Relaxed structures: GaTeCl

In a sheet of GaTeCl, every Ga atom was replaced by Sc, Ti or Y. Each began in the structure of GaTeCl, and the atoms and the in-plane lattice relaxed within its symmetry.

A sheet of GaTeCl, relaxed in r2SCAN+rVV10 (VASP):
6
Lattice="5.816 0 0 0 4.0928 0 0 0 18.0359" pbc="T T F"
Cl 4.347 2.046 6.422
Te 1.355 0 7.648
Ga 2.967 2.046 8.107
Ga 0.059 0 9.929
Te 4.263 2.046 10.388
Cl 1.439 0 11.614

A sheet of GaTeCl, relaxed in PBE (CP2K):
6
Lattice="5.9585 0 0 0 4.1649 0 0 0 18.0359" pbc="T T F"
Cl 4.414 2.082 6.364
Te 1.409 0 7.637
Ga 3.059 2.082 8.102
Ga 0.08 0 9.934
Te 4.388 2.082 10.399
Cl 1.435 0 11.672

A sheet of ScTeCl, relaxed in r2SCAN+rVV10 (VASP):
6
Lattice="6.0297 0 0 0 4.4535 0 0 0 18.4995" pbc="T T F"
Cl 4.503 2.227 6.253
Te 1.375 0 7.932
Sc 3.11 2.227 8.039
Sc 0.095 0 10.461
Te 4.39 2.227 10.567
Cl 1.488 0 12.246

A sheet of ScTeCl, held on the lattice of GaTeCl, relaxed in r2SCAN+rVV10 (VASP):
6
Lattice="5.8163 0 0 0 4.0931 0 0 0 18.0359" pbc="T T F"
Cl 4.314 2.047 5.768
Te 1.225 0 7.666
Sc 3.13 2.047 7.703
Sc 0.222 0 10.333
Te 4.133 2.047 10.37
Cl 1.406 0 12.268
